Trigonal Al2GeGa5 from first principles

This crystal was built from Sn2GeSi5 (P3m1; itself made from Si by substitution) by replacing Si by Ga, then replacing Sn by Al.

Method
The geometry is from r2SCAN (VASP, 500 eV cutoff) under symmetry constraints. Values from the machine-learned potential PET-MAD-S 1.6 follow a separate relaxation.

Computing times, on virtual CPUs of a shared AMD EPYC server
Method | k-points | One run
r2SCAN (VASP) | 10×10×3 | not given
r2SCAN (GPAW) | 10×10×3 | 4.3 min on 8 CPUs
PET-MAD-S 1.6 | n/a | under 1 s on 1 CPU
One run is the wall time to compute the 8-atom cell from scratch, at fixed geometry with those k-points, plus any analysis of its bands, orbitals and charges, which differs between methods.

A machine-learned potential finds that this structure, once disturbed, distorts and gains at least 73 meV per atom. The density of states is a broadened average over interpolated bands, and can be 20% or more from the value at the Fermi level itself.

Properties
Property | Method and value
Formation energy (eV/atom) | r2SCAN gives 0.169, PET-MAD-S 1.6 gives 0.163
Volume per atom (Å³) | r2SCAN gives 21.87, PET-MAD-S 1.6 gives 21.84
Density of states at E_F (states/eV per atom) | r2SCAN gives 0.28

It has no band gap in r2SCAN.

Stability
At 0 K, PET-MAD-S 1.6 finds almost no stiffness against one strain. In r2SCAN it is unstable against its elements.

Structure
data_Al2GeGa5
_symmetry_space_group_name_H-M 'P3m1'
_symmetry_Int_Tables_number 156
_cell_length_a 4.165
_cell_length_b 4.165
_cell_length_c 11.648
_cell_angle_alpha 90
_cell_angle_beta 90
_cell_angle_gamma 120
loop_
_atom_site_label
_atom_site_fract_x
_atom_site_fract_y
_atom_site_fract_z
Ga1 0 0 0.3933
Ga2 0 0 0.1812
Ga3 0.3333 0.6667 0.2932
Ga4 0.3333 0.6667 0.0555
Ga5 0.6667 0.3333 0.6473
Ge1 0 0 0.6027
Al1 0 0 0.9596
Al2 0.6667 0.3333 0.8673